Relaxed structures: LaZnSbS

In LaZnSbS, one La atom in 8 was replaced by Sr or Zr. All runs used one cell of 32 atoms, in which the atoms and the lattice relaxed.

Sr substituting for La in LaZnSbS (P4/nmm), 1 in 8, relaxed in r2SCAN:
{"group": "I4mm", "cell": {"a": 9.334, "c": 18.989}, "sites": [["La", "2a", 0, 0, 0.1676], ["La", "4b", 0, 0.5, 0.1712], ["La", "8c", 0.2492, 0.2492, 0.8314], ["S", "8d", 0, 0.2475, 0.2503], ["S", "8d", 0, 0.253, 0.7516], ["Sb", "2a", 0, 0, 0.422], ["Sb", "2a", 0, 0, 0.9166], ["Sb", "4b", 0, 0.5, 0.4199], ["Sb", "8c", 0.2476, 0.2476, 0.0791], ["Sr", "2a", 0, 0, 0.6641], ["Zn", "8d", 0, 0.2475, 0.9986], ["Zn", "8d", 0, 0.252, 0.5008]]}

Sr substituting for La in LaZnSbS (P4/nmm), 1 in 8, relaxed in PBE:
{"group": "I4mm", "cell": {"a": 9.375, "c": 18.88}, "sites": [["La", "2a", 0, 0, 0.1675], ["La", "4b", 0, 0.5, 0.1712], ["La", "8c", 0.2493, 0.2493, 0.8318], ["S", "8d", 0, 0.2475, 0.2504], ["S", "8d", 0, 0.2531, 0.7518], ["Sb", "2a", 0, 0, 0.42], ["Sb", "2a", 0, 0, 0.9132], ["Sb", "4b", 0, 0.5, 0.4173], ["Sb", "8c", 0.2472, 0.2472, 0.0814], ["Sr", "2a", 0, 0, 0.6642], ["Zn", "8d", 0, 0.2468, 0.9982], ["Zn", "8d", 0, 0.2526, 0.5009]]}

Zr substituting for La in LaZnSbS (P4/nmm), 1 in 8, relaxed in r2SCAN:
32
Lattice="-9.1558 -0.0005 -0.0002 -0.0002 -0.188 -9.2354 -4.5783 -9.4611 4.4234" pbc="T T T"
Zn -2.303 -4.876 -6.98
La -9.292 -1.859 -6.976
La -4.469 -1.859 -6.976
S -6.881 -0.415 -7.027
Zn -6.881 -4.742 -6.857
La -6.881 -8.051 -4.889
La -11.459 -7.941 -4.859
S -13.695 -9.626 -4.822
Zn -9.211 -4.877 -4.565
Zn -4.549 -4.877 -4.565
Sb -2.302 -3.256 -4.629
Sb -6.88 -3.355 -4.411
S -6.881 -9.538 -2.517
Sb -9.386 -6.477 -2.252
Sb -4.377 -6.476 -2.252
Zn -6.881 -5.063 -2.277
Zn -2.303 -4.682 -2.272
La -9.088 -1.54 -2.312
La -4.673 -1.54 -2.312
Zr -11.459 -8.507 -0.613
S -13.702 -9.554 -0.311
S -9.215 -9.553 -0.311
La -6.881 -7.878 -0.22
Zn -9.263 -4.769 -0.084
Zn -4.499 -4.768 -0.084
Sb -6.881 -3.293 -0.134
Sb -2.303 -3.091 -0.037
S -11.459 -9.145 1.88
S -6.881 -9.472 2.046
Sb -9.123 -6.14 2.3
Sb -4.638 -6.14 2.3
S -9.223 -9.439 4.414

Zr substituting for La in LaZnSbS (P4/nmm), 1 in 8, relaxed in PBE:
32
Lattice="-9.201 -0.0023 0.0005 0.0005 -0.1925 -9.268 -4.6032 -9.4338 4.4342" pbc="T T T"
S -6.914 -0.473 -7.068
Zn -2.315 -4.853 -6.996
La -9.35 -1.875 -6.999
La -4.478 -1.876 -7
Zn -6.917 -4.723 -6.872
La -6.917 -8.023 -4.904
La -11.517 -7.928 -4.873
S -13.767 -9.599 -4.833
S -9.267 -9.598 -4.833
S -9.179 -0.102 -4.758
S -4.65 -0.103 -4.758
Zn -9.264 -4.862 -4.579
Zn -4.563 -4.859 -4.578
Sb -2.312 -3.188 -4.641
Sb -6.914 -3.312 -4.399
S -6.917 -9.509 -2.53
Sb -9.468 -6.513 -2.259
Sb -4.366 -6.513 -2.261
Zn -6.917 -5.096 -2.297
Zn -2.317 -4.655 -2.287
La -9.127 -1.518 -2.314
La -4.701 -1.518 -2.314
Zr -11.518 -8.526 -0.645
La -6.919 -7.856 -0.226
Sb -6.914 -3.268 -0.154
Zn -9.319 -4.755 -0.097
Zn -4.509 -4.756 -0.098
Sb -2.314 -3.026 -0.044
S -11.517 -9.097 1.877
S -6.917 -9.435 2.055
Sb -9.171 -6.151 2.304
Sb -4.663 -6.148 2.305
